Relaxed structures: Sr3VMnO8

One point defect at a time was put into Sr3VMnO8: O vacancy (site 3 of 4); Sr vacancy (site 1 of 3). The perfect cell has 26 atoms. Its lattice was held, and the atoms relaxed.

A neutral O vacancy (site 3 of 4) in Sr3VMnO8 (R3m), 26-atom cell, spin-polarized, relaxed in PBEsol (VASP):
25
Lattice="5.5354 0 0 -2.7677 4.7938 0 2.7677 -1.5979 13.4082" pbc="T T T"
Sr 0.184 0.107 0.006
O 2.449 1.414 0.179
Mn 0.023 3.209 1.489
O 1.451 4.034 1.942
O -0.051 1.619 2.186
O -1.391 3.94 2.186
Sr 2.883 1.664 2.436
Sr 5.854 0.184 4.045
O 2.858 0.119 4.584
O 1.532 2.416 4.584
V 0.697 3.599 5.514
O 4.765 -0.445 6.432
O -0.463 2.929 6.573
Sr 2.943 1.699 6.924
Mn 5.531 -0.003 8.243
O 1.46 0.843 8.68
O 4.194 0.929 8.828
O 2.902 3.167 8.828
Sr -0.08 3.15 9.297
Sr 2.729 1.576 10.804
O 4.148 -0.801 11.205
O 6.93 -0.814 11.417
O 5.528 1.615 11.417
V 5.495 -0.023 11.906
O 2.483 1.434 13.246

A neutral Sr vacancy (site 1 of 3) in Sr3VMnO8 (R3m), 26-atom cell, spin-polarized, relaxed in PBEsol (VASP):
25
Lattice="5.5354 0 0 -2.7677 4.7938 0 2.7677 -1.5979 13.4082" pbc="T T T"
O 2.768 1.598 0.251
Mn 0 3.196 1.391
O 0 1.652 1.92
O -1.337 3.968 1.92
O 1.337 3.968 1.92
Sr 2.768 1.598 2.89
O 2.768 0.003 4.694
O 1.386 2.395 4.694
O 4.149 2.395 4.694
V 0 3.196 5.249
Sr 2.768 1.598 6.525
O 5.535 0 6.595
O 0 3.196 6.983
Mn 5.535 0 8.194
O 1.362 0.786 8.781
O 4.174 0.786 8.781
O 2.768 3.222 8.781
Sr 0 3.196 9.302
Sr 2.768 1.598 10.768
O 4.141 -0.805 11.369
O 6.93 -0.805 11.369
O 5.535 1.61 11.369
V 5.535 0 11.971
O 2.768 1.598 13.145
Sr 0 3.196 13.364
